Relaxed structures: Sr2Ag3ZnAl4

In Sr2Ag3ZnAl4, one Ag atom in 9 (4-fold site) was replaced by Li, Cd or Au. All runs used one cell of 30 atoms, in which the atoms and the lattice relaxed.

Sr2Ag3ZnAl4 (C222), relaxed in r2SCAN:
{"group": "C222", "cell": {"a": 6.29, "b": 6.309, "c": 10.937}, "sites": [["Ag", "2a", 0, 0, 0], ["Ag", "4k", 0.25, 0.25, 0.3676], ["Al", "2c", 0, 0.5, 0.5], ["Al", "2d", 0, 0, 0.5], ["Al", "4k", 0.25, 0.25, 0.1256], ["Sr", "4k", 0.25, 0.25, 0.7533], ["Zn", "2b", 0, 0.5, 0]]}

Sr2Ag3ZnAl4 (C222), relaxed in PBEsol:
{"group": "C222", "cell": {"a": 6.233, "b": 6.251, "c": 10.851}, "sites": [["Ag", "2a", 0, 0, 0], ["Ag", "4k", 0.25, 0.25, 0.3673], ["Al", "2c", 0, 0.5, 0.5], ["Al", "2d", 0, 0, 0.5], ["Al", "4k", 0.25, 0.25, 0.1271], ["Sr", "4k", 0.25, 0.25, 0.7531], ["Zn", "2b", 0, 0.5, 0]]}

Sr2Ag3ZnAl4 (C222), relaxed in HSE06:
{"group": "C222", "cell": {"a": 6.32, "b": 6.341, "c": 11.006}, "sites": [["Ag", "2a", 0, 0, 0], ["Ag", "4k", 0.25, 0.25, 0.3678], ["Al", "2c", 0, 0.5, 0.5], ["Al", "2d", 0, 0, 0.5], ["Al", "4k", 0.25, 0.25, 0.1265], ["Sr", "4k", 0.25, 0.25, 0.7527], ["Zn", "2b", 0, 0.5, 0]]}

Li substituting for Ag (4-fold site) in Sr2Ag3ZnAl4 (C222), 1 in 9, relaxed in r2SCAN:
{"group": "C222", "cell": {"a": 6.309, "b": 19.034, "c": 10.87}, "sites": [["Ag", "4g", 0, 0.324, 0], ["Ag", "4k", 0.25, 0.25, 0.381], ["Ag", "8l", 0.2497, 0.4193, 0.6384], ["Al", "2c", 0, 0.5, 0.5], ["Al", "2d", 0, 0, 0.5], ["Al", "4h", 0, 0.1601, 0.5], ["Al", "4h", 0, 0.3402, 0.5], ["Al", "4k", 0.25, 0.25, 0.1369], ["Al", "8l", 0.2385, 0.4115, 0.8804], ["Li", "2a", 0, 0, 0], ["Sr", "4k", 0.25, 0.25, 0.7442], ["Sr", "8l", 0.2477, 0.0828, 0.2423], ["Zn", "2b", 0, 0.5, 0], ["Zn", "4g", 0, 0.1697, 0]]}

Li substituting for Ag (4-fold site) in Sr2Ag3ZnAl4 (C222), 1 in 9, relaxed in PBEsol:
{"group": "C222", "cell": {"a": 6.258, "b": 18.843, "c": 10.785}, "sites": [["Ag", "4g", 0, 0.3246, 0], ["Ag", "4k", 0.25, 0.25, 0.3794], ["Ag", "8l", 0.2498, 0.419, 0.6378], ["Al", "2c", 0, 0.5, 0.5], ["Al", "2d", 0, 0, 0.5], ["Al", "4h", 0, 0.1611, 0.5], ["Al", "4h", 0, 0.3391, 0.5], ["Al", "4k", 0.25, 0.25, 0.1378], ["Al", "8l", 0.2399, 0.4119, 0.8787], ["Li", "2a", 0, 0, 0], ["Sr", "4k", 0.25, 0.25, 0.7449], ["Sr", "8l", 0.2479, 0.0829, 0.243], ["Zn", "2b", 0, 0.5, 0], ["Zn", "4g", 0, 0.1698, 0]]}

Li substituting for Ag (4-fold site) in Sr2Ag3ZnAl4 (C222), 1 in 9, relaxed in HSE06:
{"group": "C222", "cell": {"a": 6.292, "b": 19.349, "c": 10.88}, "sites": [["Ag", "4g", 0, 0.3202, 0], ["Ag", "4k", 0.25, 0.25, 0.3927], ["Ag", "8l", 0.2498, 0.4216, 0.6439], ["Al", "2c", 0, 0.5, 0.5], ["Al", "2d", 0, 0, 0.5], ["Al", "4h", 0, 0.1547, 0.5], ["Al", "4h", 0, 0.3457, 0.5], ["Al", "4k", 0.25, 0.25, 0.1457], ["Al", "8l", 0.2384, 0.4095, 0.8852], ["Li", "2a", 0, 0, 0], ["Sr", "4k", 0.25, 0.25, 0.7379], ["Sr", "8l", 0.2475, 0.083, 0.239], ["Zn", "2b", 0, 0.5, 0], ["Zn", "4g", 0, 0.1734, 0]]}

Cd substituting for Ag (4-fold site) in Sr2Ag3ZnAl4 (C222), 1 in 9, relaxed in r2SCAN:
{"group": "C222", "cell": {"a": 6.309, "b": 18.908, "c": 10.991}, "sites": [["Ag", "4g", 0, 0.3364, 0], ["Ag", "4k", 0.25, 0.25, 0.3618], ["Ag", "8l", 0.2489, 0.415, 0.6269], ["Al", "2c", 0, 0.5, 0.5], ["Al", "2d", 0, 0, 0.5], ["Al", "4h", 0, 0.1703, 0.5], ["Al", "4h", 0, 0.3296, 0.5], ["Al", "4k", 0.25, 0.25, 0.1201], ["Al", "8l", 0.2421, 0.4158, 0.8656], ["Cd", "2a", 0, 0, 0], ["Sr", "4k", 0.25, 0.25, 0.7564], ["Sr", "8l", 0.2469, 0.0836, 0.2503], ["Zn", "2b", 0, 0.5, 0], ["Zn", "4g", 0, 0.163, 0]]}

Cd substituting for Ag (4-fold site) in Sr2Ag3ZnAl4 (C222), 1 in 9, relaxed in PBEsol:
{"group": "C222", "cell": {"a": 6.258, "b": 18.72, "c": 10.902}, "sites": [["Ag", "4g", 0, 0.3347, 0], ["Ag", "4k", 0.25, 0.25, 0.364], ["Ag", "8l", 0.249, 0.4156, 0.6285], ["Al", "2c", 0, 0.5, 0.5], ["Al", "2d", 0, 0, 0.5], ["Al", "4h", 0, 0.1689, 0.5], ["Al", "4h", 0, 0.331, 0.5], ["Al", "4k", 0.25, 0.25, 0.1245], ["Al", "8l", 0.2415, 0.4151, 0.8658], ["Cd", "2a", 0, 0, 0], ["Sr", "4k", 0.25, 0.25, 0.7543], ["Sr", "8l", 0.2469, 0.0834, 0.2496], ["Zn", "2b", 0, 0.5, 0], ["Zn", "4g", 0, 0.1645, 0]]}

Cd substituting for Ag (4-fold site) in Sr2Ag3ZnAl4 (C222), 1 in 9, relaxed in HSE06:
{"group": "C222", "cell": {"a": 6.327, "b": 19.045, "c": 11.059}, "sites": [["Ag", "4g", 0, 0.3389, 0], ["Ag", "4k", 0.25, 0.25, 0.3575], ["Ag", "8l", 0.2488, 0.4139, 0.6242], ["Al", "2c", 0, 0.5, 0.5], ["Al", "2d", 0, 0, 0.5], ["Al", "4h", 0, 0.1725, 0.5], ["Al", "4h", 0, 0.3273, 0.5], ["Al", "4k", 0.25, 0.25, 0.1164], ["Al", "8l", 0.2422, 0.4167, 0.8622], ["Cd", "2a", 0, 0, 0], ["Sr", "4k", 0.25, 0.25, 0.7584], ["Sr", "8l", 0.2467, 0.0836, 0.2521], ["Zn", "2b", 0, 0.5, 0], ["Zn", "4g", 0, 0.1605, 0]]}

Au substituting for Ag (4-fold site) in Sr2Ag3ZnAl4 (C222), 1 in 9, relaxed in r2SCAN:
{"group": "C222", "cell": {"a": 6.301, "b": 18.844, "c": 10.935}, "sites": [["Ag", "4g", 0, 0.3359, 0], ["Ag", "4k", 0.25, 0.25, 0.366], ["Ag", "8l", 0.2494, 0.0835, 0.6324], ["Al", "2c", 0, 0.5, 0.5], ["Al", "2d", 0, 0, 0.5], ["Al", "4h", 0, 0.1672, 0.5], ["Al", "4h", 0, 0.3328, 0.5], ["Al", "4k", 0.25, 0.25, 0.1243], ["Al", "8l", 0.2433, 0.0815, 0.8749], ["Au", "2a", 0, 0, 0], ["Sr", "4k", 0.25, 0.25, 0.7547], ["Sr", "8l", 0.2484, 0.4165, 0.2468], ["Zn", "2b", 0, 0.5, 0], ["Zn", "4g", 0, 0.1674, 0]]}

Au substituting for Ag (4-fold site) in Sr2Ag3ZnAl4 (C222), 1 in 9, relaxed in PBEsol:
{"group": "C222", "cell": {"a": 6.247, "b": 18.677, "c": 10.844}, "sites": [["Ag", "4g", 0, 0.3349, 0], ["Ag", "4k", 0.25, 0.25, 0.367], ["Ag", "8l", 0.2496, 0.0833, 0.6331], ["Al", "2c", 0, 0.5, 0.5], ["Al", "2d", 0, 0, 0.5], ["Al", "4h", 0, 0.1667, 0.5], ["Al", "4h", 0, 0.3333, 0.5], ["Al", "4k", 0.25, 0.25, 0.127], ["Al", "8l", 0.2446, 0.0821, 0.8737], ["Au", "2a", 0, 0, 0], ["Sr", "4k", 0.25, 0.25, 0.7537], ["Sr", "8l", 0.2487, 0.4166, 0.2466], ["Zn", "2b", 0, 0.5, 0], ["Zn", "4g", 0, 0.1679, 0]]}

Au substituting for Ag (4-fold site) in Sr2Ag3ZnAl4 (C222), 1 in 9, relaxed in HSE06:
{"group": "C222", "cell": {"a": 6.329, "b": 18.937, "c": 11.005}, "sites": [["Ag", "4g", 0, 0.3374, 0], ["Ag", "4k", 0.25, 0.25, 0.3641], ["Ag", "8l", 0.2495, 0.0839, 0.6314], ["Al", "2c", 0, 0.5, 0.5], ["Al", "2d", 0, 0, 0.5], ["Al", "4h", 0, 0.1682, 0.5], ["Al", "4h", 0, 0.3317, 0.5], ["Al", "4k", 0.25, 0.25, 0.1229], ["Al", "8l", 0.2421, 0.0806, 0.8731], ["Au", "2a", 0, 0, 0], ["Sr", "4k", 0.25, 0.25, 0.7554], ["Sr", "8l", 0.2483, 0.4164, 0.248], ["Zn", "2b", 0, 0.5, 0], ["Zn", "4g", 0, 0.166, 0]]}
